Relaxed structures: ZnO

In ZnO, one Zn atom in 16 was replaced by Na, Hf or Ta. All runs used one cell of 32 atoms, in which the atoms and the lattice relaxed.

ZnO (F-43m), relaxed in r2SCAN+D3(BJ):
{"group": "F-43m", "cell": {"a": 4.538}, "sites": [["O", "4d", 0.25, 0.25, 0.75], ["Zn", "4a", 0, 0, 0]]}

Na substituting for Zn in ZnO (F-43m), 1 in 16, relaxed in r2SCAN:
{"group": "I-43m", "cell": {"a": 9.138}, "sites": [["Na", "2a", 0, 0, 0], ["O", "8c", 0.1381, 0.1381, 0.1381], ["O", "24g", 0.1234, 0.1234, 0.6253], ["Zn", "6b", 0, 0, 0.5], ["Zn", "24g", 0.0007, 0.2507, 0.2507]]}

Na substituting for Zn in ZnO (F-43m), 1 in 16, relaxed in PBEsol:
{"group": "I-43m", "cell": {"a": 9.132}, "sites": [["Na", "2a", 0, 0, 0], ["O", "8c", 0.1383, 0.1383, 0.1383], ["O", "24g", 0.1234, 0.1234, 0.6255], ["Zn", "6b", 0, 0, 0.5], ["Zn", "24g", 0.0009, 0.2508, 0.2508]]}

Na substituting for Zn in ZnO (F-43m), 1 in 16, relaxed in r2SCAN+D3(BJ):
{"group": "I-43m", "cell": {"a": 9.106}, "sites": [["Na", "2a", 0, 0, 0], ["O", "8c", 0.1379, 0.1379, 0.1379], ["O", "24g", 0.1235, 0.1235, 0.6252], ["Zn", "6b", 0, 0, 0.5], ["Zn", "24g", 0.0005, 0.2506, 0.2506]]}

Hf substituting for Zn in ZnO (F-43m), 1 in 16, spin-polarized, relaxed in r2SCAN:
{"group": "I-43m", "cell": {"a": 9.224}, "sites": [["Hf", "2a", 0, 0, 0], ["O", "8c", 0.1233, 0.1233, 0.1233], ["O", "24g", 0.1238, 0.1238, 0.6273], ["Zn", "6b", 0, 0, 0.5], ["Zn", "24g", 0.0024, 0.2568, 0.7432]]}

Hf substituting for Zn in ZnO (F-43m), 1 in 16, spin-polarized, relaxed in PBEsol:
{"group": "I-43m", "cell": {"a": 9.208}, "sites": [["Hf", "2a", 0, 0, 0], ["O", "8c", 0.1234, 0.1234, 0.1234], ["O", "24g", 0.1238, 0.1238, 0.6271], ["Zn", "6b", 0, 0, 0.5], ["Zn", "24g", 0.0025, 0.2566, 0.7434]]}

Hf substituting for Zn in ZnO (F-43m), 1 in 16, spin-polarized, relaxed in r2SCAN+D3(BJ):
{"group": "I-43m", "cell": {"a": 9.192}, "sites": [["Hf", "2a", 0, 0, 0], ["O", "8c", 0.1235, 0.1235, 0.1235], ["O", "24g", 0.1236, 0.1236, 0.6276], ["Zn", "6b", 0, 0, 0.5], ["Zn", "24g", 0.002, 0.2568, 0.7432]]}

Ta substituting for Zn in ZnO (F-43m), 1 in 16, relaxed in r2SCAN:
{"group": "I-43m", "cell": {"a": 9.277}, "sites": [["O", "8c", 0.1165, 0.1165, 0.1165], ["O", "24g", 0.1243, 0.1243, 0.6262], ["Ta", "2a", 0, 0, 0], ["Zn", "6b", 0, 0, 0.5], ["Zn", "24g", 0.0073, 0.2592, 0.7408]]}

Ta substituting for Zn in ZnO (F-43m), 1 in 16, relaxed in PBEsol:
{"group": "I-43m", "cell": {"a": 9.26}, "sites": [["O", "8c", 0.1169, 0.1169, 0.1169], ["O", "24g", 0.1243, 0.1243, 0.626], ["Ta", "2a", 0, 0, 0], ["Zn", "6b", 0, 0, 0.5], ["Zn", "24g", 0.0074, 0.259, 0.741]]}

Ta substituting for Zn in ZnO (F-43m), 1 in 16, relaxed in r2SCAN+D3(BJ):
{"group": "I-43m", "cell": {"a": 9.241}, "sites": [["O", "8c", 0.1169, 0.1169, 0.1169], ["O", "24g", 0.1241, 0.1241, 0.6266], ["Ta", "2a", 0, 0, 0], ["Zn", "6b", 0, 0, 0.5], ["Zn", "24g", 0.0065, 0.2591, 0.7409]]}
